Relaxed structures: YNbO4

Shear strain was applied to YNbO4 between [100] and [001]. The strain is the decrease of the right angle between them, in hundredths of a radian. Only the atoms relaxed in the strained cells.

YNbO4 (I41/amd), relaxed in optB88-vdW (VASP):
{"group": "I4_1/amd", "origin": 2, "cell": {"a": 7.285, "c": 6.715}, "sites": [["Nb", "4a", 0, 0.25, 0.875], ["O", "16h", 0, 0.0563, 0.6919], ["Y", "4b", 0, 0.25, 0.375]]}

YNbO4 (I41/amd), +1.5% shear strain between [100] and [001], relaxed in r2SCAN (our DFT code):
{"group": "C2/m", "cell": {"a": 9.769, "b": 7.246, "c": 6.661, "beta": 132.12}, "sites": [["Nb", "4i", 0.2491, 0, 0.6241], ["O", "4i", 0.057, 0.5, 0.3628], ["O", "4i", 0.0595, 0, 0.252], ["O", "8j", 0.2488, 0.1917, 0.8055], ["Y", "4i", 0.2484, 0, 0.1232]]}

YNbO4 (I41/amd), +1.5% shear strain between [100] and [001], relaxed in PBEsol (our DFT code):
{"group": "C2/m", "cell": {"a": 9.717, "b": 7.224, "c": 6.608, "beta": 131.98}, "sites": [["Nb", "4i", 0.249, 0, 0.624], ["O", "4i", 0.0565, 0.5, 0.3635], ["O", "4i", 0.0591, 0, 0.2503], ["O", "8j", 0.2485, 0.1921, 0.8065], ["Y", "4i", 0.2483, 0, 0.1232]]}

YNbO4 (I41/amd), +3% shear strain between [100] and [001], relaxed in r2SCAN (our DFT code):
{"group": "C2/m", "cell": {"a": 9.696, "b": 7.246, "c": 6.662, "beta": 131.66}, "sites": [["Nb", "4i", 0.2482, 0, 0.6232], ["O", "4i", 0.0554, 0.5, 0.36], ["O", "4i", 0.0609, 0, 0.2525], ["O", "8j", 0.2472, 0.1917, 0.804], ["Y", "4i", 0.2466, 0, 0.121]]}

YNbO4 (I41/amd), +3% shear strain between [100] and [001], relaxed in PBEsol (our DFT code):
{"group": "C2/m", "cell": {"a": 9.644, "b": 7.224, "c": 6.609, "beta": 131.51}, "sites": [["Nb", "4i", 0.2481, 0, 0.6231], ["O", "4i", 0.0551, 0.5, 0.3609], ["O", "4i", 0.0604, 0, 0.2508], ["O", "8j", 0.2471, 0.1922, 0.8051], ["Y", "4i", 0.2466, 0, 0.121]]}

YNbO4 (I41/amd), +4.5% shear strain between [100] and [001], relaxed in r2SCAN (our DFT code):
{"group": "C2/m", "cell": {"a": 9.622, "b": 7.246, "c": 6.663, "beta": 131.19}, "sites": [["Nb", "4i", 0.2475, 0, 0.6225], ["O", "4i", 0.0535, 0.5, 0.3566], ["O", "4i", 0.0624, 0, 0.2532], ["O", "8j", 0.2457, 0.1918, 0.8025], ["Y", "4i", 0.2448, 0, 0.1182]]}

YNbO4 (I41/amd), +4.5% shear strain between [100] and [001], relaxed in PBEsol (our DFT code):
{"group": "C2/m", "cell": {"a": 9.571, "b": 7.224, "c": 6.609, "beta": 131.04}, "sites": [["Nb", "4i", 0.2473, 0, 0.6223], ["O", "4i", 0.0534, 0.5, 0.3579], ["O", "4i", 0.0616, 0, 0.2515], ["O", "8j", 0.2457, 0.1922, 0.8037], ["Y", "4i", 0.2449, 0, 0.1184]]}

YNbO4 (I41/amd), +4.5% shear strain between [100] and [001], relaxed in optB88-vdW (VASP):
{"group": "C2/m", "cell": {"a": 9.685, "b": 7.285, "c": 6.716, "beta": 131.27}, "sites": [["Nb", "4i", 0.2476, 0, 0.6226], ["O", "4i", 0.0508, 0.5, 0.3545], ["O", "4i", 0.0611, 0, 0.25], ["O", "8j", 0.2453, 0.1938, 0.8034], ["Y", "4i", 0.244, 0, 0.1172]]}
